Relaxed structures: Al4P2AsSb

In Al4P2AsSb, one Sb atom in 4 was replaced by Se or Te. All runs used one cell of 32 atoms, in which the atoms and the lattice relaxed.

Al4P2AsSb (R3m), relaxed in r2SCAN+D3(BJ)-ATM (our DFT code):
{"group": "R3m", "cell": {"a": 4.013, "c": 39.452}, "sites": [["Al", "3a", 0, 0, 0.1879], ["Al", "3a", 0, 0, 0.4432], ["Al", "3a", 0, 0, 0.6821], ["Al", "3a", 0, 0, 0.9373], ["As", "3a", 0, 0, 0.25], ["P", "3a", 0, 0, 0.5031], ["P", "3a", 0, 0, 0.9973], ["Sb", "3a", 0, 0, 0.7491]]}

Se substituting for Sb in Al4P2AsSb (R3m), 1 in 4, spin-polarized, relaxed in r2SCAN (our DFT code):
{"group": "R3m", "cell": {"a": 8.0, "c": 39.432}, "sites": [["Al", "3a", 0, 0, 0.0627], ["Al", "3a", 0, 0, 0.3181], ["Al", "3a", 0, 0, 0.5557], ["Al", "3a", 0, 0, 0.8131], ["Al", "9b", 0.0002, 0.5001, 0.8118], ["Al", "9b", 0.0005, 0.5003, 0.0626], ["Al", "9b", 0.1669, 0.3339, 0.6518], ["Al", "9b", 0.1686, 0.3372, 0.8904], ["As", "3a", 0, 0, 0.7502], ["As", "9b", 0.0001, 0.5001, 0.7498], ["P", "3a", 0, 0, 0.0026], ["P", "3a", 0, 0, 0.4963], ["P", "9b", 0.0011, 0.5006, 0.002], ["P", "9b", 0.1682, 0.3363, 0.8308], ["Sb", "9b", 0.0025, 0.5013, 0.2513], ["Se", "3a", 0, 0, 0.2497]]}

Se substituting for Sb in Al4P2AsSb (R3m), 1 in 4, spin-polarized, relaxed in PBE (GPAW):
{"group": "R3m", "cell": {"a": 8.066, "c": 39.691}, "sites": [["Al", "3a", 0, 0, 0.1867], ["Al", "3a", 0, 0, 0.4443], ["Al", "3a", 0, 0, 0.6821], ["Al", "3a", 0, 0, 0.9375], ["Al", "9b", 0, 0.5, 0.1879], ["Al", "9b", 0.0008, 0.5004, 0.6815], ["Al", "9b", 0.0034, 0.5017, 0.4429], ["Al", "9b", 0.1669, 0.3338, 0.2709], ["As", "3a", 0, 0, 0.2498], ["As", "9b", 0.1667, 0.3335, 0.5835], ["P", "3a", 0, 0, 0.5037], ["P", "3a", 0, 0, 0.9975], ["P", "9b", 0.0029, 0.5014, 0.5025], ["P", "9b", 0.1673, 0.3345, 0.3314], ["Sb", "9b", 0.168, 0.3361, 0.082], ["Se", "3a", 0, 0, 0.7502]]}

Se substituting for Sb in Al4P2AsSb (R3m), 1 in 4, spin-polarized, relaxed in r2SCAN+D3(BJ)-ATM (our DFT code):
{"group": "R3m", "cell": {"a": 7.971, "c": 39.28}, "sites": [["Al", "3a", 0, 0, 0.0627], ["Al", "3a", 0, 0, 0.318], ["Al", "3a", 0, 0, 0.5556], ["Al", "3a", 0, 0, 0.8131], ["Al", "9b", 0.0002, 0.5001, 0.8118], ["Al", "9b", 0.0006, 0.5003, 0.0626], ["Al", "9b", 0.1669, 0.3339, 0.6518], ["Al", "9b", 0.1686, 0.3373, 0.8904], ["As", "3a", 0, 0, 0.7502], ["As", "9b", 0.0002, 0.5001, 0.7498], ["P", "3a", 0, 0, 0.0026], ["P", "3a", 0, 0, 0.4962], ["P", "9b", 0.0013, 0.5006, 0.002], ["P", "9b", 0.1682, 0.3364, 0.8308], ["Sb", "9b", 0.0026, 0.5013, 0.2514], ["Se", "3a", 0, 0, 0.2498]]}

Te substituting for Sb in Al4P2AsSb (R3m), 1 in 4, relaxed in r2SCAN (our DFT code):
{"group": "R3m", "cell": {"a": 8.045, "c": 39.505}, "sites": [["Al", "3a", 0, 0, 0.1879], ["Al", "3a", 0, 0, 0.4444], ["Al", "3a", 0, 0, 0.6789], ["Al", "3a", 0, 0, 0.9371], ["Al", "9b", 0.0006, 0.5003, 0.1883], ["Al", "9b", 0.0014, 0.5007, 0.6812], ["Al", "9b", 0.1669, 0.3337, 0.2704], ["Al", "9b", 0.1725, 0.345, 0.7775], ["As", "3a", 0, 0, 0.2502], ["As", "9b", 0.1668, 0.3335, 0.5836], ["P", "3a", 0, 0, 0.5038], ["P", "3a", 0, 0, 0.9972], ["P", "9b", 0.0005, 0.5003, 0.9974], ["P", "9b", 0.0013, 0.5007, 0.5035], ["Sb", "9b", 0.1686, 0.3372, 0.0818], ["Te", "3a", 0, 0, 0.7494]]}

Te substituting for Sb in Al4P2AsSb (R3m), 1 in 4, relaxed in PBE (GPAW):
{"group": "R3m", "cell": {"a": 8.121, "c": 39.741}, "sites": [["Al", "3a", 0, 0, 0.0627], ["Al", "3a", 0, 0, 0.3213], ["Al", "3a", 0, 0, 0.5556], ["Al", "3a", 0, 0, 0.8123], ["Al", "9b", 0.0001, 0.5, 0.0627], ["Al", "9b", 0.0118, 0.5059, 0.5559], ["Al", "9b", 0.167, 0.334, 0.1453], ["Al", "9b", 0.1673, 0.3345, 0.6524], ["As", "3a", 0, 0, 0.7498], ["As", "9b", 0.0002, 0.5001, 0.7497], ["P", "3a", 0, 0, 0.0026], ["P", "3a", 0, 0, 0.4961], ["P", "9b", 0.1672, 0.3344, 0.3357], ["P", "9b", 0.1674, 0.3347, 0.8298], ["Sb", "9b", 0.0042, 0.5021, 0.2515], ["Te", "3a", 0, 0, 0.2505]]}

Te substituting for Sb in Al4P2AsSb (R3m), 1 in 4, relaxed in r2SCAN+D3(BJ)-ATM (our DFT code):
{"group": "R3m", "cell": {"a": 8.015, "c": 39.363}, "sites": [["Al", "3a", 0, 0, 0.1879], ["Al", "3a", 0, 0, 0.4445], ["Al", "3a", 0, 0, 0.679], ["Al", "3a", 0, 0, 0.9371], ["Al", "9b", 0.0005, 0.5002, 0.1883], ["Al", "9b", 0.0014, 0.5007, 0.6811], ["Al", "9b", 0.1669, 0.3337, 0.2704], ["Al", "9b", 0.1726, 0.3452, 0.7775], ["As", "3a", 0, 0, 0.2502], ["As", "9b", 0.1668, 0.3335, 0.5836], ["P", "3a", 0, 0, 0.5039], ["P", "3a", 0, 0, 0.9972], ["P", "9b", 0.0005, 0.5002, 0.9975], ["P", "9b", 0.0013, 0.5007, 0.5035], ["Sb", "9b", 0.1687, 0.3374, 0.0817], ["Te", "3a", 0, 0, 0.7493]]}
